Relaxed structures: AsAlO3

Hydrostatic pressure was applied to AsAlO3. The atoms and the lattice relaxed at each pressure.

AsAlO3 (R3m), at 1.5 GPa, relaxed in PBE (GPAW):
{"group": "R3m", "cell": {"a": 5.343, "c": 6.98}, "sites": [["Al", "3a", 0, 0, 0.9478], ["As", "3a", 0, 0, 0.5679], ["O", "9b", 0.0219, 0.511, 0.4038]]}

AsAlO3 (R3m), at 3 GPa, relaxed in PBE (GPAW):
{"group": "R3m", "cell": {"a": 5.325, "c": 6.93}, "sites": [["Al", "3a", 0, 0, 0.9476], ["As", "3a", 0, 0, 0.5663], ["O", "9b", 0.0219, 0.511, 0.4044]]}

AsAlO3 (R3m), at 4.5 GPa, relaxed in PBE (GPAW):
{"group": "R3m", "cell": {"a": 5.308, "c": 6.885}, "sites": [["Al", "3a", 0, 0, 0.9475], ["As", "3a", 0, 0, 0.5648], ["O", "9b", 0.0219, 0.5109, 0.405]]}

AsAlO3 (R3m), at 6 GPa, relaxed in PBE (GPAW):
{"group": "R3m", "cell": {"a": 5.292, "c": 6.842}, "sites": [["Al", "3a", 0, 0, 0.9474], ["As", "3a", 0, 0, 0.5633], ["O", "9b", 0.0219, 0.5109, 0.4055]]}
